Crystal record: Sb2S2Se (Pnnm)

This crystal was built from Bi2S2Se (Pnnm) by replacing Bi by Sb.

We optimised the atoms and lattice with plane-wave PBEsol in VASP, keeping the symmetry. For comparison we relaxed it with the machine-learned potential PET-OMat-S.

Computing times, on virtual CPUs of a shared Intel Xeon server
Method | k-points | One run
PBEsol (VASP) | 5×2×7 | 98 s on 1 CPU
mBEEF (VASP) | 5×2×7 | 4.5 min on 1 CPU
PET-OMat-S | n/a | under 1 s on 1 CPU
One run is the wall time to compute the 10-atom cell from scratch, at fixed geometry with those k-points, plus any analysis of its bands, orbitals and charges, which differs between methods.

A machine-learned potential finds that this structure, once disturbed, distorts and gains at least 16 meV per atom. The relaxed crystal lies within 0.1 Å of the higher symmetry Immm. In a test of crystals so near a higher symmetry, about one in twenty had stopped over 1 meV per atom short of its minimum. The formation energy's elemental references include the S8 molecule.

data_Sb2S2Se
_symmetry_space_group_name_H-M 'Pnnm'
_symmetry_Int_Tables_number 58
_cell_length_a 5.421
_cell_length_b 12.288
_cell_length_c 3.951
_cell_angle_alpha 90
_cell_angle_beta 90
_cell_angle_gamma 90
loop_
_atom_site_label
_atom_site_fract_x
_atom_site_fract_y
_atom_site_fract_z
S1 0.0064 0.6826 0
Se1 0 0 0
Sb1 0.4974 0.3354 0

Sb has 4 S at 2.70 to 2.74 and 2 Se at 2.83 Å.

At 0 K, PBEsol finds it unstable, with imaginary vibration at the zone centre (down to 72i cm⁻¹).

Property | PBEsol | PET-OMat-S
Formation energy (eV/atom) | −0.212 | −0.200
Volume per atom (Å³) | 26.32 | 29.32
Bulk modulus (GPa) | n/a | 28

It has no band gap in PBEsol. r2SCAN in the program VASP has no result, as it relaxes the crystal to another structure.

A sample of this composition has been made, with a cell that fits Pnma (Moustafa et al., 2009).